Tetragonal KRbLiVTe4 from first principles

This crystal was built from KNa2VSe4 (I-42m) by replacing 50% of the Na by Li in an ordered pattern, then replacing Se by Te, then replacing Na by Rb.

We optimised the atoms and lattice with plane-wave r2SCAN in our DFT code, keeping the symmetry. For comparison we relaxed it with the hybrid HSE06 (our DFT code) and PBEsol (our DFT code).

Computing times, on virtual CPUs of a shared AMD EPYC server
Method | k-points | One run
r2SCAN (our DFT code) | 5×5×5 | 64 s on 1 CPU
PBEsol (our DFT code) | 5×5×5 | 38 s on 1 CPU
r2SCAN+SOC (our DFT code) | 5×5×5 | 2.2 min on 2 CPUs
SCAN+rVV10 (VASP) | 5×5×5 | not given
r2SCANh (our DFT code) | 2×2×2 | 62 s on 1 CPU
HSE06 (our DFT code) | 2×2×2 | 50 s on 1 CPU
One run is the wall time to compute the 8-atom cell from scratch, at fixed geometry with those k-points, plus any analysis of its bands, orbitals and charges, which differs between methods. Semilocal runs correct the energies, forces and stresses of r2SCANh (our DFT code) and HSE06 (our DFT code) for a coarse k-mesh, and a single run's time leaves them out.

Spin-orbit coupling is left out of the properties listed below, though the crystal holds Te. The HSE06 k-mesh is coarse, which can put its gap about 0.1 eV off.

The crystal is tetragonal (I-4). Its primitive cell in JSON:
{"lattice_angstrom": [[-4.1689, 4.1689, 4.3711], [4.1689, -4.1689, 4.3711], [4.1689, 4.1689, -4.3711]], "species": ["Li", "Rb", "K", "V", "Te", "Te", "Te", "Te"], "fractional": [[0.75, 0.25, 0.5], [0.25, 0.75, 0.5], [0.0, 0.0, 0.0], [0.5, 0.5, 0.0], [0.5577, 0.4836, 0.3501], [0.5164, 0.8665, 0.0741], [0.1335, 0.2076, 0.6499], [0.7924, 0.4423, 0.9259]]}

Property | Method and value
Band gap (eV) | r2SCAN gives 0.88, HSE06 gives 1.48, PBEsol gives 0.61
Formation energy (eV/atom) | r2SCAN gives −0.821, HSE06 gives −0.766, PBEsol gives −0.601
Volume per atom (Å³) | r2SCAN gives 37.98, HSE06 gives 38.10, PBEsol gives 36.08
Harmonic-mean electron mass (m_e) | r2SCAN gives 1.319, HSE06 gives 1.426, PBEsol gives 1.081

In r2SCAN the gap is direct; the valence edge is mainly Te p; the conduction edge is mainly V d.

At 0 K, r2SCAN finds no imaginary vibration at the zone centre, though PBEsol finds it unstable against strain.